Li16Sb2N8O (R-3)

Li16Sb2N8O was built from Li16Nb2N8O (R-3) by replacing Nb by Sb.

Structure relaxed by PBE in the program VASP. Also run on that structure: the hybrid HSE06@PBE (GPAW). Relaxed separately: the machine-learned potential SevenNet-l3i5.

Computing times, on virtual CPUs of a shared server
Method | k-points | One run
PBE (VASP) | 5×5×5 | not given
TPSS (VASP) | 5×5×5 | not given
HSE06@PBE (GPAW) | 3×3×3 | 5.8 min on 6 CPUs
SevenNet-l3i5 | n/a | 1.9 s on 1 CPU
One run is the wall time to compute the 27-atom cell from scratch, at fixed geometry with those k-points, plus any analysis of its bands, orbitals and charges, which differs between methods.

data_Li16Sb2N8O
_symmetry_space_group_name_H-M 'R-3'
_symmetry_Int_Tables_number 148
_cell_length_a 6.01
_cell_length_b 6.01
_cell_length_c 25.599
_cell_angle_alpha 90
_cell_angle_beta 90
_cell_angle_gamma 120
loop_
_atom_site_label
_atom_site_fract_x
_atom_site_fract_y
_atom_site_fract_z
Li1 0 0 0.4179
Li2 0 0 0.0774
Li3 0.0324 0.3406 0.0238
Li4 0.3891 0.024 0.1915
N1 0 0 0.3287
N2 0.3469 0.0124 0.1094
O1 0 0 0
Sb1 0 0 0.2494

Property | Method and value
Band gap (eV) | PBE gives 2.41, HSE06@PBE gives 3.59
Formation energy (eV/atom) | PBE gives −0.602, SevenNet-l3i5 gives −0.606
Volume per atom (Å³) | PBE gives 9.89, SevenNet-l3i5 gives 9.98
Bulk modulus (GPa) | SevenNet-l3i5 gives 83
Harmonic-mean electron mass (m_e) | PBE gives 0.432
Harmonic-mean hole mass (m_e) | PBE gives 0.83

In PBE the gap is direct; the valence edge is mainly N p.

At 0 K, SevenNet-l3i5 finds no imaginary vibration at the zone centre.